Computed properties of K2Bi2SnS6 (P-31m)

This crystal was derived from K2As2SnS6 (P-3) by replacing As by Bi.

LDA: plane-wave DFT (VASP), gave the structure
HSE06@PBE: hybrid DFT (GPAW), at the LDA geometry
MACE-MPA-0: machine-learned potential, relaxed for itself

Computing times, on virtual CPUs of a shared server
Method | k-points | One run
LDA (VASP) | 5×5×4 | not given
HSE06@PBE (GPAW) | 3×3×2 | 98 s on 4 CPUs
MACE-MPA-0 | n/a | under 1 s on 1 CPU
One run is the wall time to compute the 11-atom cell from scratch, at fixed geometry with those k-points, plus any analysis of its bands, orbitals and charges, which differs between methods.

Spin-orbit coupling is left out of the properties listed below, though the crystal holds Bi. The formation energy's elemental references include the S8 molecule.

data_K2Bi2SnS6
_symmetry_space_group_name_H-M 'P-31m'
_symmetry_Int_Tables_number 162
_cell_length_a 6.734
_cell_length_b 6.734
_cell_length_c 7.378
_cell_angle_alpha 90
_cell_angle_beta 90
_cell_angle_gamma 120
loop_
_atom_site_label
_atom_site_fract_x
_atom_site_fract_y
_atom_site_fract_z
S1 0 0.306 0.2079
K1 0.3333 0.6667 0.5
Bi1 0.3333 0.6667 0
Sn1 0 0 0

Sn has 6 S at 2.57 Å.

Property | Method and value
Band gap (eV) | LDA gives 1.00, HSE06@PBE gives 1.74
Formation energy (eV/atom) | LDA gives −0.768, MACE-MPA-0 gives −0.672
Volume per atom (Å³) | LDA gives 26.34, MACE-MPA-0 gives 29.15
Mean static permittivity | LDA gives 22.7
Bulk modulus (GPa) | LDA gives 36, MACE-MPA-0 gives 26
Mean electronic permittivity | LDA gives 7.51
Shear modulus (GPa) | LDA gives 18, MACE-MPA-0 gives 13
Debye temperature from elasticity (K) | LDA gives 221, MACE-MPA-0 gives 188

In LDA the gap is indirect; the valence edge is mainly S p; the conduction edge is mainly S p and Sn s.

At 0 K, LDA finds no imaginary vibration at the zone centre.